Relaxed structures: ZrAuIn

Films of ZrAuIn with (11-20) faces were cut to different thicknesses. Each has the bulk's composition, and bare surfaces. The in-plane lattice was held at the bulk's, and all atoms relaxed.

The (11-20) surface of ZrAuIn (P63mc), 4.6 Å film, relaxed in r2SCAN:
12
Lattice="6.9239 0 0 0 7.9529 0 0 0 15.2856" pbc="T T F"
In 1.58 1.526 6.064
In 5.042 6.427 6.064
Au 5.042 1.517 6.488
Au 1.58 6.435 6.488
Zr 3.311 3.976 7.114
Zr 6.773 3.976 7.114
Zr 3.311 0 8.172
Zr 6.773 0 8.172
Au 1.58 2.459 8.797
Au 5.042 5.494 8.797
In 5.042 2.45 9.222
In 1.58 5.503 9.222

The (11-20) surface of ZrAuIn (P63mc), 4.6 Å film, relaxed in PBEsol:
12
Lattice="6.7664 0 0 0 7.9171 0 0 0 15.2856" pbc="T T F"
In 1.544 1.504 6.073
In 4.927 6.413 6.073
Au 4.927 1.527 6.485
Au 1.544 6.39 6.485
Zr 3.235 3.959 7.096
Zr 6.618 3.959 7.096
Zr 3.235 0 8.19
Zr 6.618 0 8.19
Au 1.544 2.431 8.8
Au 4.927 5.486 8.8
In 4.927 2.455 9.213
In 1.544 5.462 9.213

The (11-20) surface of ZrAuIn (P63mc), 6.9 Å film, relaxed in r2SCAN:
18
Lattice="6.9239 0 0 0 7.9529 0 0 0 17.5711" pbc="T T F"
In 1.745 1.493 6.081
In 5.207 6.46 6.081
Au 4.614 1.164 6.554
Au 1.152 6.789 6.554
Zr 3.518 3.877 6.778
Zr 0.056 4.076 6.778
Zr 3.356 0.159 8.786
Au 1.307 2.44 8.786
In 5.377 2.59 8.786
In 1.915 5.363 8.786
Au 4.769 5.513 8.786
Zr 6.818 7.794 8.786
Zr 3.518 3.877 10.793
Zr 0.056 4.076 10.793
Au 4.614 1.164 11.018
Au 1.152 6.789 11.018
In 1.745 1.493 11.49
In 5.207 6.46 11.49

The (11-20) surface of ZrAuIn (P63mc), 6.9 Å film, relaxed in PBEsol:
18
Lattice="6.7664 0 0 0 7.9171 0 0 0 17.5711" pbc="T T F"
In 1.65 1.435 6.128
In 5.033 6.482 6.128
Au 4.619 1.247 6.549
Au 1.236 6.67 6.549
Zr 3.388 3.884 6.73
Zr 0.005 4.033 6.73
Zr 3.31 0.116 8.786
Au 1.282 2.442 8.786
In 5.211 2.648 8.786
In 1.827 5.27 8.786
Au 4.666 5.475 8.786
Zr 6.694 7.801 8.786
Zr 3.388 3.884 10.841
Zr 0.005 4.033 10.841
Au 4.619 1.247 11.022
Au 1.236 6.67 11.022
In 1.65 1.435 11.443
In 5.033 6.482 11.443

The (11-20) surface of ZrAuIn (P63mc), 9.1 Å film, relaxed in r2SCAN:
24
Lattice="6.9239 0 0 0 7.9529 0 0 0 19.8567" pbc="T T F"
In 1.747 1.416 6.169
In 5.209 6.537 6.169
Au 4.678 1.347 6.543
Au 1.216 6.606 6.543
Zr 3.411 3.956 6.651
Zr 6.873 3.997 6.651
Zr 0.012 0 8.627
Zr 3.474 0 8.627
Au 1.221 2.608 8.736
Au 4.683 5.345 8.736
In 5.332 2.682 8.876
In 1.87 5.271 8.876
In 1.87 1.294 10.98
In 5.332 6.658 10.98
Au 4.683 1.369 11.12
Au 1.221 6.584 11.12
Zr 0.012 3.977 11.23
Zr 3.474 3.976 11.23
Zr 6.873 0.02 13.206
Zr 3.411 7.933 13.206
Au 1.216 2.629 13.313
Au 4.678 5.324 13.313
In 5.209 2.56 13.687
In 1.747 5.392 13.687

The (11-20) surface of ZrAuIn (P63mc), 9.1 Å film, relaxed in PBEsol:
24
Lattice="6.7664 0 0 0 7.9171 0 0 0 19.8567" pbc="T T F"
In 1.665 1.39 6.155
In 5.048 6.527 6.155
Au 4.678 1.37 6.539
Au 1.294 6.547 6.539
Zr 3.303 3.936 6.67
Zr 6.686 3.981 6.67
Zr 3.371 0.015 8.617
Zr 6.754 7.902 8.617
Au 1.222 2.579 8.716
Au 4.605 5.338 8.716
In 5.173 2.68 8.897
In 1.79 5.237 8.897
In 1.79 1.278 10.96
In 5.173 6.639 10.96
Au 4.605 1.379 11.141
Au 1.222 6.538 11.141
Zr 6.754 3.943 11.24
Zr 3.371 3.974 11.24
Zr 6.686 0.023 13.187
Zr 3.303 7.894 13.187
Au 1.294 2.588 13.318
Au 4.678 5.329 13.318
In 5.048 2.568 13.701
In 1.665 5.349 13.701

The (11-20) surface of ZrAuIn (P63mc), 11.4 Å film, relaxed in r2SCAN:
30
Lattice="6.9239 0 0 0 7.9529 0 0 0 22.1423" pbc="T T F"
In 1.755 1.423 6.173
In 5.217 6.53 6.173
Au 4.653 1.314 6.549
Au 1.191 6.639 6.549
Zr 3.43 3.95 6.651
Zr 6.892 4.003 6.651
Zr 3.464 0.034 8.677
Zr 0.002 7.919 8.677
Au 1.239 2.596 8.755
In 5.334 2.658 8.847
In 1.872 5.294 8.847
Au 4.701 5.356 8.755
In 1.817 1.306 11.071
Au 4.601 1.298 11.071
Zr 3.491 3.945 11.071
Zr 0.029 4.008 11.071
In 5.279 6.647 11.071
Au 1.139 6.655 11.071
In 5.334 2.658 13.295
In 1.872 5.294 13.295
Au 1.239 2.596 13.387
Au 4.701 5.356 13.387
Zr 3.464 0.034 13.465
Zr 0.002 7.919 13.465
Zr 3.43 3.95 15.491
Zr 6.892 4.003 15.491
Au 4.653 1.314 15.593
Au 1.191 6.639 15.593
In 1.755 1.423 15.969
In 5.217 6.53 15.969

The (11-20) surface of ZrAuIn (P63mc), 11.4 Å film, relaxed in PBEsol:
30
Lattice="6.7664 0 0 0 7.9171 0 0 0 22.1423" pbc="T T F"
In 1.669 1.397 6.174
In 5.052 6.52 6.174
Au 4.654 1.349 6.537
Au 1.27 6.568 6.537
Zr 3.315 3.933 6.681
Zr 6.698 3.984 6.681
Zr 3.365 0.047 8.666
Zr 6.748 7.87 8.666
Au 1.241 2.567 8.751
Au 4.624 5.35 8.751
In 5.183 2.653 8.867
In 1.8 5.264 8.867
In 1.75 1.302 11.071
Au 4.532 1.284 11.071
Zr 3.396 3.933 11.071
Zr 0.012 3.984 11.071
Au 1.148 6.633 11.071
In 5.133 6.615 11.071
In 5.183 2.653 13.275
In 1.8 5.264 13.275
Au 1.241 2.567 13.391
Au 4.624 5.35 13.391
Zr 3.365 0.047 13.476
Zr 6.748 7.87 13.476
Zr 3.315 3.933 15.462
Zr 6.698 3.984 15.462
Au 4.654 1.349 15.605
Au 1.27 6.568 15.605
In 1.669 1.397 15.969
In 5.052 6.52 15.969
